Orthorhombic NaS3 from first principles

NaS3 was modelled from NaO3 (Imm2) by replacing O by S.

Method
The geometry is from r2SCAN (our DFT code, 500 eV cutoff) under symmetry constraints. Values from the hybrid HSE06 (our DFT code) and PBEsol (our DFT code) follow a separate relaxation.

Computing times, on virtual CPUs of a shared Intel Xeon server
Method | k-points | One run
r2SCAN (our DFT code) | 11×11×11 | 3.9 min on 1 CPU
PBEsol (our DFT code) | 11×11×11 | 2.7 min on 1 CPU
MS0 (VASP) | 11×11×11 | not given
HSE06 (our DFT code) | 9×9×9 | 2.1 min on 6 CPUs
One run is the wall time to compute the 4-atom cell from scratch, at fixed geometry with those k-points, plus any analysis of its bands, orbitals and charges, which differs between methods.

A machine-learned potential finds that this structure, once disturbed, distorts and gains at least 21 meV per atom. The formation energy's elemental references include the S8 molecule. The Fermi velocity is from interpolated bands, which at times puts it 10 to 20% too low. HSE06 tends to make a metal's bands too wide and its moments too large, so a GGA is often nearer to measurement. The density of states is a broadened average over interpolated bands, and can be 20% or more from the value at the Fermi level itself.

Structure
The crystal is orthorhombic (Imm2). Its primitive cell in extended XYZ format, in Å:
4
Lattice="-1.7773 3.4597 3.7837 1.7773 -3.4597 3.7837 1.7773 3.4597 -3.7837" pbc="T T T"
S 0 0 3.832
S 0 1.626 2.676
S 1.777 1.833 -1.107
Na 0 0 0.279

Stability
At 0 K, r2SCAN finds no imaginary vibration at the zone centre, though PBEsol finds almost no stiffness against one strain.

Properties
Formation energy (eV/atom): r2SCAN gives −0.536, HSE06 gives −0.412, PBEsol gives −0.441
Volume per atom (Å³): r2SCAN gives 23.27, HSE06 gives 23.65, PBEsol gives 22.39
Density of states at E_F (states/eV per atom): r2SCAN gives 0.16, HSE06 gives 0.13, PBEsol gives 0.15
Highest phonon at Γ (cm⁻¹): r2SCAN gives 561, HSE06 gives 590, PBEsol gives 548
Mean Fermi velocity (10⁵ m/s): r2SCAN gives 5.6

It has no band gap in r2SCAN, and the states at the Fermi level are mainly S p. It has none in HSE06 either. The machine-learned potential SevenNet-0 has no result, as it relaxes the crystal to another structure.